Relaxed structures from a DFT study of Si on Dy's site in Dy2O3 (Ia-3)

They can include metastable forms and reference structures, such as a clean host or a free molecule. Learned potentials proposed many of the starting structures, and made any amorphous part.

A periodic cell (Dy31O48Si, charge +1), relaxed in HSE06:
80
Lattice="0 0 -10.5989 0 10.5989 0 10.5989 0 0" pbc="T T T"
Dy 7.92 2.311 -10.595
Dy 2.603 2.973 -10.574
Dy 5.3 5.28 -10.58
Dy 7.952 7.617 -10.588
Dy 5.281 10.526 -10.563
O 6.788 3.916 -9.548
O 1.506 6.701 -9.54
O 4.465 8.831 -9.494
O 9.178 9.24 -9.544
O 9.545 1.503 -9.222
O 1.033 3.822 -9.236
O 6.388 6.759 -9.209
O 6.625 1.035 -9.097
O 3.912 4.161 -9.08
O 9.261 6.373 -9.086
O 3.474 1.004 -9.011
O 1.599 9.689 -8.909
Dy 0.026 7.948 -8.274
Dy 5.287 2.613 -8.198
Si 2.64 0.001 -7.951
Dy 8.287 0.001 -7.951
Dy 2.317 5.3 -7.952
Dy 7.623 5.299 -7.952
Dy 5.285 7.985 -7.704
Dy 0.025 2.651 -7.629
O 1.598 0.912 -6.993
O 3.475 9.596 -6.892
O 9.261 4.226 -6.816
O 3.912 6.437 -6.822
O 6.625 9.564 -6.807
O 6.387 3.84 -6.693
O 1.033 6.777 -6.666
O 9.544 9.096 -6.682
O 9.179 1.359 -6.359
O 4.463 1.767 -6.41
O 1.506 3.898 -6.363
O 6.788 6.684 -6.355
Dy 5.282 0.074 -5.341
Dy 2.705 2.335 -5.289
Dy 7.952 2.982 -5.316
Dy 5.301 5.319 -5.321
Dy 10.588 5.282 -5.301
Dy 2.603 7.625 -5.329
Dy 7.92 8.288 -5.307
Dy 0.014 10.558 -5.303
O 6.796 1.353 -4.28
O 9.104 6.675 -4.254
O 1.529 9.228 -4.264
O 3.793 3.953 -4.233
O 1.03 1.491 -3.979
O 4.234 6.847 -3.97
O 9.546 3.796 -3.929
O 6.329 9.114 -3.936
O 3.919 1.023 -3.777
O 6.663 4.254 -3.821
O 1.388 6.369 -3.838
O 9.252 9.571 -3.821
Dy 5.293 2.643 -2.992
Dy 10.593 7.952 -2.98
Dy 2.304 0.001 -2.652
Dy 7.598 0 -2.653
Dy 2.983 5.299 -2.652
Dy 8.274 5.3 -2.652
Dy 10.593 2.648 -2.324
Dy 5.293 7.955 -2.312
O 9.252 1.028 -1.484
O 1.388 4.231 -1.465
O 6.663 6.345 -1.481
O 3.919 9.575 -1.528
O 6.329 1.485 -1.369
O 9.546 6.803 -1.375
O 4.234 3.752 -1.333
O 1.031 9.108 -1.326
O 9.103 3.924 -1.05
O 3.792 6.646 -1.072
O 1.528 1.371 -1.04
O 6.796 9.247 -1.024
Dy 0.014 0.04 -0.001
Dy 10.588 5.316 -0.002
Dy 2.705 8.264 -0.015

A periodic cell (Dy31O48Si, net moment 1 μB), relaxed in HSE06:
80
Lattice="0 0 -10.5989 0 10.5989 0 10.5989 0 0" pbc="T T T"
Dy 10.597 0.041 -10.589
Dy 7.923 2.313 -10.591
Dy 5.3 5.301 -10.583
O 6.79 3.928 -9.551
O 1.502 6.69 -9.54
O 4.433 8.878 -9.481
O 9.16 9.233 -9.531
O 9.531 1.494 -9.206
O 1.04 3.795 -9.243
O 6.392 6.783 -9.208
O 6.614 1.039 -9.109
O 3.912 4.166 -9.101
O 9.259 6.36 -9.098
O 3.444 0.98 -8.922
O 1.569 9.663 -8.869
Dy 0.014 7.936 -8.272
Dy 5.266 2.603 -8.221
Dy 2.313 5.277 -7.969
Dy 7.618 5.301 -7.956
Dy 8.271 10.597 -7.951
Si 2.611 10.57 -7.907
Dy 5.272 7.998 -7.721
Dy 0.029 2.643 -7.632
O 1.567 0.884 -6.948
O 9.257 4.224 -6.821
O 3.906 6.433 -6.837
O 3.445 9.565 -6.844
O 6.619 9.556 -6.813
O 6.381 3.838 -6.706
O 1.028 6.769 -6.67
O 9.54 9.093 -6.676
O 9.165 1.354 -6.351
O 4.471 1.778 -6.408
O 1.501 3.892 -6.365
O 6.782 6.677 -6.353
Dy 5.281 0.077 -5.344
Dy 2.704 2.327 -5.288
Dy 7.929 2.978 -5.313
Dy 5.289 5.302 -5.325
Dy 10.586 5.277 -5.3
Dy 2.6 7.641 -5.336
Dy 7.915 8.281 -5.309
Dy 0.017 10.561 -5.286
O 6.785 1.347 -4.287
O 9.1 6.672 -4.253
O 3.776 3.947 -4.238
O 1.535 9.239 -4.24
O 1.027 1.5 -3.968
O 4.234 6.848 -3.987
O 6.329 9.11 -3.951
O 9.53 3.796 -3.936
O 1.379 6.381 -3.851
O 3.909 1 -3.814
O 6.646 4.248 -3.817
O 9.253 9.557 -3.819
Dy 0.003 7.958 -2.973
Dy 5.254 2.61 -2.94
Dy 2.989 5.319 -2.659
Dy 8.266 5.294 -2.653
Dy 2.327 0.043 -2.596
Dy 7.603 10.596 -2.65
Dy 10.583 2.646 -2.317
Dy 5.299 7.958 -2.318
O 3.905 9.507 -1.554
O 9.252 1.012 -1.478
O 1.4 4.226 -1.495
O 6.672 6.349 -1.48
O 6.426 1.502 -1.404
O 4.265 3.881 -1.383
O 9.551 6.798 -1.375
O 1.024 9.114 -1.307
O 9.105 3.925 -1.051
O 3.792 6.664 -1.065
O 1.435 1.389 -1.023
O 6.783 9.252 -1.05
Dy 5.198 0.019 -0.006
Dy 2.689 2.924 -0.044
Dy 0.008 5.293 -0.005
Dy 7.944 7.633 -0.001
Dy 2.706 8.264 -0.01

A periodic cell (Dy31O48Si, charge -1), relaxed in HSE06:
80
Lattice="0 0 -10.5989 0 10.5989 0 10.5989 0 0" pbc="T T T"
Dy 7.924 2.268 -10.589
Dy 5.276 5.288 -10.593
Dy 2.693 8.26 -10.558
Dy 5.301 10.553 -10.593
Dy 0.024 0.02 -10.55
O 4.239 1.717 -10.155
O 6.774 3.897 -9.577
O 1.474 6.658 -9.542
O 4.444 8.859 -9.454
O 9.143 9.204 -9.532
O 9.551 1.466 -9.195
O 1.003 3.787 -9.22
O 6.372 6.757 -9.208
O 6.702 0.981 -9.08
O 3.887 4.294 -9.088
O 9.226 6.317 -9.11
O 1.473 9.534 -8.793
Dy 5.218 2.558 -8.352
Dy 10.575 7.896 -8.242
Dy 7.587 5.261 -7.966
Dy 2.275 5.268 -7.95
Dy 8.281 10.561 -7.932
Si 2.595 10.538 -7.847
Dy 5.236 7.971 -7.686
Dy 0.026 2.593 -7.608
O 1.45 0.781 -6.793
O 9.248 4.193 -6.828
O 3.876 6.394 -6.814
O 6.601 9.528 -6.804
O 6.365 3.826 -6.715
O 0.997 6.737 -6.647
O 9.503 9.042 -6.637
O 3.42 9.415 -6.646
O 4.439 1.749 -6.458
O 6.755 6.651 -6.36
O 9.138 1.327 -6.333
O 1.479 3.85 -6.345
Dy 5.223 0.041 -5.37
Dy 5.255 5.262 -5.356
Dy 2.683 2.276 -5.296
Dy 7.901 2.955 -5.341
Dy 10.568 5.243 -5.283
Dy 2.589 7.636 -5.338
Dy 7.877 8.241 -5.291
Dy 10.579 10.532 -5.251
O 6.76 1.329 -4.317
O 3.755 3.925 -4.263
O 9.071 6.628 -4.246
O 1.481 9.198 -4.191
O 4.222 6.828 -3.984
O 6.29 9.103 -3.959
O 1.01 1.464 -3.935
O 9.504 3.752 -3.934
O 3.897 1.007 -3.769
O 6.634 4.231 -3.835
O 1.34 6.352 -3.842
O 9.213 9.489 -3.791
Dy 5.278 2.627 -2.977
Dy 10.576 7.915 -2.953
Dy 2.973 5.319 -2.682
Dy 7.598 10.58 -2.677
Dy 8.248 5.258 -2.65
Dy 2.291 10.584 -2.608
Dy 10.576 2.62 -2.309
Dy 5.28 7.948 -2.323
O 1.338 4.262 -1.552
O 9.264 0.972 -1.462
O 6.651 6.329 -1.496
O 3.905 9.526 -1.531
O 6.441 1.486 -1.448
O 4.247 3.891 -1.445
O 9.523 6.758 -1.369
O 1.019 9.085 -1.288
O 3.766 6.669 -1.067
O 6.841 9.196 -1.111
O 1.474 1.373 -1.032
O 9.083 3.89 -1.048
Dy 2.661 3.009 -0.039
Dy 10.581 5.273 -0.003
Dy 7.935 7.6 0.001

A periodic cell (Dy31O48Si, charge -2, net moment 1 μB), relaxed in HSE06:
80
Lattice="0 0 -10.5989 0 10.5989 0 10.5989 0 0" pbc="T T T"
Dy 0.036 0.105 -10.563
Dy 5.26 5.295 -10.565
Dy 7.929 7.618 -10.574
Dy 2.709 8.299 -10.563
Dy 5.325 10.545 -10.555
Dy 2.598 2.938 -10.542
O 4.192 1.641 -10.038
O 6.78 3.923 -9.562
O 1.484 6.723 -9.54
O 9.146 9.237 -9.545
O 4.406 8.907 -9.375
O 9.476 1.534 -9.226
O 0.961 3.902 -9.217
O 6.372 6.761 -9.201
O 6.709 1.004 -9.08
O 3.876 4.276 -9.074
O 9.236 6.353 -9.091
O 1.399 9.615 -8.921
Si 2.111 0.475 -8.327
Dy 5.25 2.578 -8.336
Dy 10.584 7.935 -8.255
Dy 2.274 5.299 -7.943
Dy 7.59 5.293 -7.948
Dy 8.301 10.591 -7.943
Dy 0.015 2.631 -7.659
Dy 5.236 8.006 -7.579
O 1.366 0.856 -6.83
O 9.249 4.245 -6.814
O 3.893 6.311 -6.793
O 6.7 9.555 -6.804
O 6.383 3.823 -6.699
O 1.015 6.774 -6.647
O 9.545 9.072 -6.644
O 4.399 1.696 -6.532
O 1.49 3.87 -6.354
O 9.131 1.361 -6.34
O 6.774 6.659 -6.325
O 3.956 9.077 -6.094
Dy 5.272 0.021 -5.368
Dy 2.705 2.281 -5.323
Dy 7.929 2.974 -5.323
Dy 5.271 5.255 -5.331
Dy 10.593 5.272 -5.29
Dy 2.663 7.592 -5.275
Dy 7.913 8.268 -5.293
Dy 10.577 10.555 -5.258
O 3.766 3.904 -4.25
O 6.826 1.371 -4.248
O 9.097 6.655 -4.245
O 1.472 9.198 -4.215
O 1.029 1.484 -3.971
O 9.524 3.794 -3.936
O 4.26 6.742 -3.907
O 6.365 9.101 -3.919
O 3.924 1.035 -3.779
O 6.65 4.243 -3.807
O 1.338 6.319 -3.767
O 9.237 9.521 -3.789
Dy 5.291 2.625 -2.959
Dy 10.597 7.939 -2.946
Dy 2.318 10.585 -2.651
Dy 7.62 10.593 -2.656
Dy 2.989 5.28 -2.633
Dy 8.255 5.293 -2.65
Dy 10.595 2.652 -2.336
Dy 5.301 7.947 -2.324
O 9.258 1.05 -1.491
O 1.346 4.254 -1.498
O 6.65 6.331 -1.478
O 3.93 9.535 -1.528
O 6.41 1.469 -1.415
O 4.245 3.846 -1.391
O 9.511 6.803 -1.366
O 1.037 9.122 -1.304
O 1.491 1.388 -1.136
O 9.09 3.937 -1.056
O 6.843 9.2 -1.086
O 3.772 6.676 -1.037
Dy 7.91 2.313 -0.011
Dy 10.594 5.325 -0.017

A periodic cell (Dy31O48Si, charge -3), relaxed in HSE06:
80
Lattice="0 0 -10.5989 0 10.5989 0 10.5989 0 0" pbc="T T T"
Dy 5.252 5.294 -10.559
Dy 7.931 7.62 -10.573
Dy 2.702 8.299 -10.561
Dy 5.304 10.534 -10.555
Dy 0.108 0.145 -10.492
Dy 2.563 2.925 -10.533
O 4.245 1.707 -10.154
O 6.764 3.908 -9.564
O 1.485 6.715 -9.559
O 9.14 9.238 -9.54
O 4.469 8.805 -9.432
O 9.435 1.536 -9.225
O 0.946 3.93 -9.218
O 6.4 6.744 -9.194
O 6.686 0.982 -9.078
O 3.867 4.268 -9.069
O 9.246 6.359 -9.1
O 1.414 9.593 -8.962
Si 2.271 0.459 -8.321
Dy 5.225 2.55 -8.342
Dy 0.005 7.956 -8.277
Dy 2.267 5.302 -7.955
Dy 7.606 5.272 -7.958
Dy 8.295 10.585 -7.949
Dy 0.085 2.557 -7.694
Dy 5.242 7.992 -7.576
O 1.397 0.878 -6.812
O 9.264 4.238 -6.82
O 3.896 6.299 -6.801
O 6.705 9.545 -6.804
O 6.401 3.821 -6.714
O 1.017 6.777 -6.656
O 9.551 9.063 -6.654
O 9.139 1.344 -6.35
O 4.489 1.775 -6.434
O 1.514 3.873 -6.361
O 6.786 6.648 -6.328
O 4.007 9.041 -6.038
Dy 5.292 0.021 -5.356
Dy 2.708 2.275 -5.324
Dy 7.948 2.961 -5.343
Dy 5.275 5.236 -5.344
Dy 10.596 5.255 -5.31
Dy 2.673 7.574 -5.276
Dy 7.923 8.265 -5.295
Dy 0.003 10.552 -5.287
O 9.103 6.647 -4.255
O 6.854 1.36 -4.239
O 3.768 3.903 -4.247
O 1.484 9.187 -4.231
O 1.023 1.477 -3.976
O 9.526 3.793 -3.944
O 4.271 6.726 -3.906
O 6.388 9.091 -3.909
O 3.929 1.025 -3.771
O 6.656 4.233 -3.821
O 1.342 6.317 -3.772
O 9.253 9.518 -3.802
Dy 5.296 2.616 -2.953
Dy 0.006 7.944 -2.951
Dy 8.254 5.293 -2.658
Dy 2.312 10.578 -2.657
Dy 2.992 5.269 -2.631
Dy 7.646 10.587 -2.645
Dy 10.586 2.642 -2.345
Dy 5.303 7.944 -2.319
O 9.269 1.059 -1.481
O 1.34 4.247 -1.5
O 6.651 6.327 -1.479
O 3.926 9.531 -1.539
O 6.422 1.45 -1.425
O 4.274 3.87 -1.411
O 9.507 6.808 -1.378
O 1.046 9.122 -1.321
O 1.498 1.395 -1.172
O 9.078 3.939 -1.062
O 6.841 9.2 -1.082
O 3.765 6.67 -1.049
Dy 7.9 2.307 -0.016
Dy 10.586 5.328 -0.024

A periodic cell (Dy31O48Si, net moment 1 μB), relaxed in HSE06:
80
Lattice="0 0 -10.5989 0 10.5989 0 10.5989 0 0" pbc="T T T"
Dy 7.921 2.318 -10.594
Dy 2.606 2.958 -10.566
Dy 5.295 5.296 -10.579
Dy 7.933 7.62 -10.592
Dy 5.285 10.523 -10.561
O 6.788 3.921 -9.551
O 9.169 9.245 -9.553
O 1.506 6.707 -9.539
O 4.475 8.821 -9.495
O 9.546 1.506 -9.227
O 1.033 3.829 -9.233
O 6.386 6.76 -9.197
O 3.451 1.032 -9.056
O 6.623 1.042 -9.092
O 3.912 4.164 -9.066
O 9.262 6.375 -9.083
O 1.572 9.714 -8.955
Dy 0.034 7.955 -8.272
Dy 5.279 2.6 -8.182
Si 2.615 0.028 -7.995
Dy 8.276 0.002 -7.952
Dy 2.317 5.322 -7.935
Dy 7.624 5.298 -7.948
Dy 5.272 7.994 -7.684
Dy 0.019 2.663 -7.631
O 1.574 0.937 -7.033
O 3.446 9.618 -6.979
O 9.264 4.239 -6.804
O 3.918 6.432 -6.803
O 6.618 9.56 -6.794
O 6.397 3.816 -6.695
O 1.044 6.803 -6.662
O 9.536 9.105 -6.698
O 9.166 1.366 -6.372
O 4.438 1.719 -6.423
O 1.508 3.909 -6.364
O 6.796 6.671 -6.352
Dy 2.711 2.335 -5.295
Dy 7.95 2.966 -5.305
Dy 0.015 5.306 -5.299
Dy 5.305 5.298 -5.32
Dy 2.695 7.676 -5.261
Dy 7.929 8.285 -5.312
Dy 0.003 10.558 -5.315
Dy 5.203 10.579 -5.298
O 6.789 1.347 -4.254
O 9.111 6.674 -4.253
O 1.439 9.21 -4.282
O 3.797 3.935 -4.24
O 1.029 1.485 -3.998
O 9.556 3.8 -3.929
O 4.27 6.718 -3.923
O 6.433 9.097 -3.9
O 6.677 4.25 -3.825
O 1.405 6.373 -3.809
O 9.257 9.586 -3.827
O 3.91 1.093 -3.749
Dy 5.305 2.64 -2.987
Dy 10.588 7.954 -2.988
Dy 7.607 0.003 -2.654
Dy 8.271 5.305 -2.652
Dy 2.333 10.556 -2.71
Dy 2.994 5.279 -2.646
Dy 5.258 7.989 -2.366
Dy 0.009 2.64 -2.331
O 9.258 1.041 -1.486
O 1.385 4.217 -1.453
O 6.651 6.351 -1.488
O 3.913 9.599 -1.49
O 6.333 1.489 -1.352
O 9.535 6.802 -1.369
O 4.238 3.751 -1.317
O 1.031 9.097 -1.336
O 1.54 1.359 -1.063
O 9.105 3.927 -1.051
O 3.781 6.651 -1.067
O 6.79 9.252 -1.016
Dy 0.021 0.038 -0.019
Dy 10.591 5.321 -0.005
Dy 2.709 8.272 -0.017

A periodic cell (Dy31O48Si, charge +1), relaxed in DD-RSH-CAM:
80
Lattice="0 0 -10.5989 0 10.5989 0 10.5989 0 0" pbc="T T T"
Dy 7.919 2.312 -10.597
Dy 2.6 2.977 -10.573
Dy 5.303 5.281 -10.583
Dy 7.95 7.616 -10.588
Dy 5.284 10.522 -10.559
O 6.787 3.914 -9.546
O 1.503 6.702 -9.538
O 4.469 8.826 -9.497
O 9.182 9.239 -9.544
O 9.543 1.503 -9.221
O 1.033 3.827 -9.236
O 6.389 6.755 -9.208
O 6.628 1.037 -9.097
O 3.91 4.16 -9.085
O 9.26 6.374 -9.089
O 3.468 0.989 -8.998
O 1.605 9.69 -8.902
Dy 0.024 7.948 -8.273
Dy 5.285 2.616 -8.197
Si 2.632 0 -7.952
Dy 2.317 5.299 -7.951
Dy 7.622 5.3 -7.952
Dy 8.291 10.597 -7.952
Dy 5.287 7.985 -7.706
Dy 0.025 2.651 -7.63
O 1.605 0.908 -7.001
O 3.468 9.61 -6.906
O 9.259 4.224 -6.813
O 3.91 6.441 -6.819
O 6.627 9.564 -6.805
O 6.39 3.842 -6.695
O 1.034 6.774 -6.667
O 9.544 9.098 -6.681
O 9.181 1.36 -6.361
O 4.468 1.771 -6.407
O 1.502 3.898 -6.365
O 6.786 6.684 -6.357
Dy 5.282 0.076 -5.342
Dy 2.707 2.335 -5.293
Dy 7.951 2.983 -5.313
Dy 5.302 5.318 -5.322
Dy 10.586 5.283 -5.3
Dy 2.6 7.622 -5.328
Dy 7.92 8.287 -5.307
Dy 0.015 10.558 -5.304
O 6.795 1.354 -4.277
O 9.105 6.676 -4.252
O 1.525 9.225 -4.262
O 3.795 3.952 -4.23
O 1.033 1.489 -3.979
O 4.232 6.845 -3.971
O 9.544 3.8 -3.928
O 6.33 9.117 -3.935
O 3.918 1.026 -3.779
O 6.663 4.254 -3.824
O 1.388 6.368 -3.84
O 9.252 9.568 -3.824
Dy 5.295 2.645 -2.992
Dy 10.592 7.95 -2.979
Dy 2.307 -0.001 -2.652
Dy 7.6 0.001 -2.652
Dy 2.984 5.3 -2.652
Dy 8.272 5.299 -2.652
Dy 10.59 2.648 -2.325
Dy 5.293 7.955 -2.312
O 9.252 1.03 -1.481
O 1.388 4.23 -1.464
O 6.664 6.346 -1.481
O 3.918 9.574 -1.523
O 6.329 1.481 -1.368
O 9.543 6.799 -1.376
O 4.231 3.754 -1.334
O 1.032 9.111 -1.324
O 9.105 3.923 -1.052
O 3.795 6.647 -1.073
O 1.526 1.374 -1.043
O 6.795 9.245 -1.028
Dy 0.015 0.042 0
Dy 10.587 5.317 -0.005
Dy 2.707 8.264 -0.013

A periodic cell (Dy31O48Si, net moment 1 μB), relaxed in DD-RSH-CAM:
80
Lattice="0 0 -10.5989 0 10.5989 0 10.5989 0 0" pbc="T T T"
Dy 0.002 0.046 -10.587
Dy 7.923 2.313 -10.591
Dy 5.296 5.301 -10.583
Dy 7.944 7.636 -10.596
O 6.785 3.925 -9.548
O 1.5 6.695 -9.536
O 4.435 8.874 -9.48
O 9.168 9.235 -9.529
O 9.529 1.492 -9.204
O 1.039 3.8 -9.24
O 6.393 6.78 -9.207
O 6.615 1.041 -9.109
O 3.909 4.162 -9.102
O 9.258 6.366 -9.099
O 3.439 0.967 -8.909
O 1.584 9.673 -8.858
Dy 0.017 7.94 -8.271
Dy 5.265 2.602 -8.218
Dy 2.313 5.278 -7.968
Dy 7.619 5.301 -7.955
Dy 8.27 10.596 -7.951
Si 2.615 10.57 -7.907
Dy 5.275 7.998 -7.723
Dy 0.031 2.639 -7.633
O 1.582 0.873 -6.959
O 3.438 9.575 -6.857
O 9.256 4.218 -6.821
O 3.904 6.439 -6.835
O 6.619 9.554 -6.809
O 6.382 3.84 -6.708
O 1.03 6.767 -6.671
O 9.539 9.095 -6.678
O 9.172 1.352 -6.354
O 4.474 1.779 -6.406
O 1.499 3.888 -6.368
O 6.778 6.679 -6.355
Dy 5.281 0.076 -5.344
Dy 2.705 2.325 -5.292
Dy 7.928 2.974 -5.315
Dy 5.286 5.3 -5.326
Dy 10.585 5.277 -5.3
Dy 2.599 7.642 -5.337
Dy 7.917 8.28 -5.31
Dy 0.022 10.558 -5.289
O 6.784 1.346 -4.284
O 9.101 6.673 -4.25
O 3.775 3.945 -4.237
O 1.533 9.238 -4.236
O 1.03 1.498 -3.971
O 4.23 6.846 -3.988
O 6.33 9.111 -3.952
O 9.525 3.798 -3.937
O 1.376 6.384 -3.853
O 3.907 1.002 -3.818
O 6.647 4.246 -3.82
O 9.254 9.554 -3.824
Dy 0.003 7.959 -2.97
Dy 5.255 2.61 -2.94
Dy 2.985 5.32 -2.66
Dy 8.264 5.294 -2.653
Dy 7.606 10.596 -2.651
Dy 2.329 0.042 -2.597
Dy 10.581 2.646 -2.32
Dy 5.297 7.958 -2.317
O 3.904 9.505 -1.551
O 9.251 1.016 -1.475
O 1.394 4.227 -1.495
O 6.672 6.352 -1.477
O 6.428 1.498 -1.403
O 4.259 3.883 -1.384
O 9.546 6.797 -1.376
O 1.028 9.118 -1.304
O 9.105 3.925 -1.054
O 3.791 6.665 -1.067
O 6.785 9.249 -1.055
O 1.431 1.393 -1.029
Dy 5.207 0.01 -0.003
Dy 2.68 2.931 -0.043
Dy 0.006 5.295 -0.005
Dy 2.707 8.265 -0.007

A periodic cell (Dy31O48Si, charge -1), relaxed in DD-RSH-CAM:
80
Lattice="0 0 -10.5989 0 10.5989 0 10.5989 0 0" pbc="T T T"
Dy 7.923 2.267 -10.588
Dy 5.276 5.285 -10.596
Dy 2.699 8.261 -10.555
Dy 5.3 10.561 -10.595
Dy 0.032 0.028 -10.543
O 4.278 1.748 -10.202
O 6.773 3.896 -9.578
O 1.468 6.667 -9.536
O 4.456 8.848 -9.462
O 9.153 9.203 -9.529
O 9.548 1.466 -9.192
O 1.002 3.795 -9.219
O 6.378 6.753 -9.21
O 6.708 0.979 -9.077
O 3.888 4.297 -9.084
O 9.223 6.319 -9.111
O 1.487 9.537 -8.763
Dy 5.211 2.55 -8.351
Dy 10.568 7.89 -8.239
Dy 7.585 5.256 -7.969
Dy 2.275 5.268 -7.949
Dy 8.284 10.56 -7.927
Si 2.556 10.525 -7.828
Dy 5.242 7.962 -7.693
Dy 0.03 2.59 -7.609
O 1.456 0.758 -6.796
O 9.246 4.191 -6.827
O 3.871 6.404 -6.811
O 6.598 9.525 -6.799
O 6.364 3.826 -6.723
O 3.385 9.447 -6.678
O 0.992 6.729 -6.647
O 9.498 9.038 -6.635
O 4.451 1.761 -6.442
O 6.755 6.647 -6.361
O 9.146 1.327 -6.332
O 1.48 3.847 -6.346
Dy 5.229 0.05 -5.369
Dy 5.254 5.259 -5.358
Dy 2.686 2.274 -5.295
Dy 7.898 2.957 -5.344
Dy 10.566 5.237 -5.282
Dy 2.578 7.632 -5.341
Dy 7.875 8.238 -5.289
Dy 10.573 10.524 -5.247
O 6.768 1.33 -4.31
O 3.755 3.926 -4.261
O 9.072 6.626 -4.242
O 1.48 9.195 -4.187
O 4.216 6.829 -3.989
O 6.289 9.106 -3.959
O 1.008 1.462 -3.94
O 9.499 3.752 -3.933
O 3.896 1.008 -3.767
O 6.633 4.231 -3.839
O 1.337 6.354 -3.843
O 9.212 9.484 -3.794
Dy 5.279 2.627 -2.972
Dy 10.575 7.914 -2.949
Dy 2.972 5.319 -2.681
Dy 7.602 10.58 -2.673
Dy 8.245 5.255 -2.649
Dy 2.292 10.584 -2.607
Dy 10.577 2.622 -2.309
Dy 5.278 7.947 -2.322
O 9.268 0.977 -1.46
O 6.453 1.484 -1.455
O 4.245 3.903 -1.453
O 1.339 4.263 -1.546
O 6.651 6.33 -1.498
O 3.903 9.524 -1.529
O 9.52 6.753 -1.369
O 1.021 9.087 -1.279
O 3.767 6.672 -1.071
O 6.837 9.194 -1.113
O 1.473 1.377 -1.04
O 9.085 3.889 -1.049
Dy 2.666 3.003 -0.035
Dy 10.579 5.272 -0.003
Dy 7.934 7.599 -0.003

A periodic cell (Dy31O48Si, charge -2, net moment 1 μB), relaxed in DD-RSH-CAM:
80
Lattice="0 0 -10.5989 0 10.5989 0 10.5989 0 0" pbc="T T T"
Dy 0.041 0.108 -10.564
Dy 5.258 5.302 -10.565
Dy 7.929 7.614 -10.574
Dy 2.71 8.307 -10.558
Dy 5.32 10.55 -10.564
Dy 2.599 2.936 -10.547
O 4.2 1.651 -10.051
O 6.776 3.928 -9.561
O 1.482 6.729 -9.538
O 9.153 9.238 -9.544
O 4.415 8.903 -9.38
O 9.469 1.529 -9.227
O 0.964 3.908 -9.22
O 6.376 6.764 -9.197
O 6.71 1.004 -9.082
O 3.874 4.277 -9.075
O 9.234 6.359 -9.089
O 1.403 9.63 -8.906
Si 2.099 0.453 -8.306
Dy 5.249 2.581 -8.336
Dy 10.587 7.932 -8.255
Dy 2.274 5.303 -7.945
Dy 7.591 5.292 -7.949
Dy 8.297 10.592 -7.941
Dy 0.015 2.632 -7.669
Dy 5.23 7.998 -7.581
O 1.37 0.846 -6.841
O 9.248 4.242 -6.812
O 3.891 6.307 -6.789
O 6.699 9.548 -6.803
O 6.386 3.823 -6.702
O 9.54 9.07 -6.65
O 1.017 6.774 -6.645
O 4.407 1.705 -6.523
O 1.488 3.866 -6.359
O 9.144 1.358 -6.343
O 6.776 6.659 -6.326
O 3.958 9.073 -6.087
Dy 5.271 0.019 -5.362
Dy 2.704 2.277 -5.325
Dy 7.93 2.974 -5.326
Dy 5.274 5.253 -5.331
Dy 10.592 5.271 -5.289
Dy 2.666 7.591 -5.274
Dy 7.914 8.269 -5.29
Dy 10.578 10.542 -5.258
O 6.825 1.373 -4.248
O 3.768 3.903 -4.249
O 9.097 6.654 -4.242
O 1.474 9.193 -4.208
O 1.027 1.479 -3.978
O 9.52 3.795 -3.937
O 4.261 6.738 -3.904
O 6.369 9.101 -3.916
O 3.92 1.036 -3.78
O 6.651 4.236 -3.808
O 1.342 6.32 -3.767
O 9.234 9.518 -3.789
Dy 5.286 2.622 -2.955
Dy 10.597 7.938 -2.95
Dy 7.617 10.596 -2.657
Dy 2.991 5.277 -2.631
Dy 8.254 5.293 -2.649
Dy 2.318 10.587 -2.65
Dy 10.594 2.655 -2.338
Dy 5.301 7.948 -2.319
O 9.256 1.054 -1.488
O 1.344 4.256 -1.495
O 6.652 6.334 -1.478
O 3.925 9.532 -1.529
O 6.417 1.471 -1.417
O 4.246 3.853 -1.391
O 9.508 6.804 -1.37
O 1.036 9.121 -1.302
O 1.486 1.391 -1.146
O 9.092 3.935 -1.06
O 6.846 9.2 -1.086
O 3.768 6.682 -1.041
Dy 7.906 2.318 -0.009
Dy 10.588 5.329 -0.016

A periodic cell (Dy31O48Si, charge -3), relaxed in DD-RSH-CAM:
80
Lattice="0 0 -10.5989 0 10.5989 0 10.5989 0 0" pbc="T T T"
Dy 5.251 5.296 -10.56
Dy 7.931 7.623 -10.569
Dy 2.701 8.305 -10.561
Dy 5.301 10.54 -10.555
Dy 0.11 0.153 -10.495
Dy 2.567 2.926 -10.536
O 4.25 1.716 -10.165
O 6.765 3.913 -9.561
O 1.484 6.721 -9.554
O 9.155 9.243 -9.541
O 4.482 8.789 -9.446
O 9.429 1.536 -9.223
O 0.948 3.939 -9.221
O 6.405 6.739 -9.19
O 6.689 0.986 -9.076
O 3.864 4.271 -9.069
O 9.246 6.366 -9.102
O 1.421 9.605 -8.952
Si 2.255 0.439 -8.305
Dy 5.22 2.552 -8.342
Dy 0.004 7.954 -8.275
Dy 2.265 5.301 -7.952
Dy 7.614 5.273 -7.955
Dy 8.293 10.587 -7.95
Dy 0.09 2.559 -7.704
Dy 5.245 7.991 -7.58
O 1.407 0.868 -6.824
O 9.268 4.227 -6.82
O 3.895 6.3 -6.798
O 6.708 9.543 -6.8
O 6.407 3.82 -6.723
O 1.021 6.779 -6.654
O 9.546 9.065 -6.659
O 9.152 1.344 -6.353
O 4.505 1.792 -6.422
O 1.509 3.87 -6.359
O 6.782 6.645 -6.327
O 4.014 9.029 -6.027
Dy 5.289 0.021 -5.353
Dy 2.711 2.269 -5.329
Dy 7.942 2.961 -5.345
Dy 5.274 5.223 -5.345
Dy 10.593 5.259 -5.311
Dy 2.673 7.574 -5.27
Dy 7.924 8.261 -5.298
Dy 0.007 10.543 -5.291
O 6.854 1.358 -4.237
O 3.762 3.9 -4.241
O 9.101 6.648 -4.249
O 1.482 9.184 -4.224
O 1.023 1.475 -3.982
O 9.521 3.794 -3.945
O 4.273 6.719 -3.906
O 6.392 9.092 -3.908
O 3.924 1.025 -3.772
O 6.656 4.225 -3.819
O 1.34 6.316 -3.773
O 9.251 9.514 -3.806
Dy 5.289 2.612 -2.953
Dy 0.005 7.943 -2.953
Dy 8.249 5.292 -2.659
Dy 2.313 10.579 -2.657
Dy 2.992 5.272 -2.631
Dy 7.646 10.586 -2.644
Dy 10.584 2.643 -2.344
Dy 5.298 7.945 -2.319
O 9.267 1.061 -1.48
O 1.337 4.249 -1.5
O 6.652 6.333 -1.476
O 3.922 9.53 -1.536
O 6.426 1.449 -1.427
O 4.266 3.873 -1.411
O 9.5 6.808 -1.38
O 1.042 9.126 -1.316
O 1.496 1.4 -1.184
O 9.078 3.938 -1.067
O 3.763 6.674 -1.052
O 6.839 9.2 -1.083
Dy 7.896 2.308 -0.014
Dy 10.584 5.331 -0.026
